Crystal record: IrAgO3 (Fd-3m)

This crystal was derived from RuAgO3 (Fd-3m) by replacing Ru by Ir.

How was it computed?
LDA: plane-wave DFT (Quantum ESPRESSO), gave the structure
MACE-MPA-0: machine-learned potential, relaxed for itself
r2SCAN: meta-GGA DFT (VASP), at the LDA geometry

Computing times, on virtual CPUs of a shared server
Method | k-points | One run
LDA (Quantum ESPRESSO) | 6×6×6 | 2.9 min on 8 CPUs
r2SCAN (VASP) | 6×6×6 | not given
MACE-MPA-0 | n/a | under 1 s on 1 CPU
One run is the wall time to compute the 20-atom cell from scratch, at fixed geometry with those k-points, plus any analysis of its bands, orbitals and charges, which differs between methods.

A machine-learned potential finds that this structure, once disturbed, distorts and gains at least 7 meV per atom. The density of states is a broadened average over interpolated bands, and can be 20% or more from the value at the Fermi level itself.

What does the calculation predict?
Formation energy (eV/atom): LDA gives −0.748, MACE-MPA-0 gives −0.641
Volume per atom (Å³): LDA gives 12.24, MACE-MPA-0 gives 13.03
Bulk modulus (GPa): MACE-MPA-0 gives 115
Density of states within 0.4 eV of E_F (states/eV per atom): LDA gives 0.68, r2SCAN gives 0.61

It has no band gap in LDA, and the states at the Fermi level are mainly Ir d and O p.

What is known of its stability?
At 0 K, MACE-MPA-0 finds it unstable, with imaginary vibration at the zone centre (down to 43i cm⁻¹).

Where are the atoms?
The crystal is cubic (Fd-3m). Its primitive cell in POSCAR format:
IrAgO3
1.0
5.7328 2.0269 3.5106
5.7328 -4.0537 0
5.7328 2.0269 -3.5106
O Ir Ag
12 4 4
Direct
0.9546 0.5454 0.5454
0.7046 0.7046 0.2954
0.7046 0.2954 0.2954
0.9546 0.5454 0.9546
0.9546 0.9546 0.5454
0.5454 0.9546 0.5454
0.7046 0.2954 0.7046
0.2954 0.7046 0.2954
0.2954 0.2954 0.7046
0.5454 0.9546 0.9546
0.5454 0.5454 0.9546
0.2954 0.7046 0.7046
0.625 0.625 0.125
0.625 0.625 0.625
0.625 0.125 0.625
0.125 0.625 0.625
0.625 0.125 0.125
0.125 0.125 0.125
0.125 0.625 0.125
0.125 0.125 0.625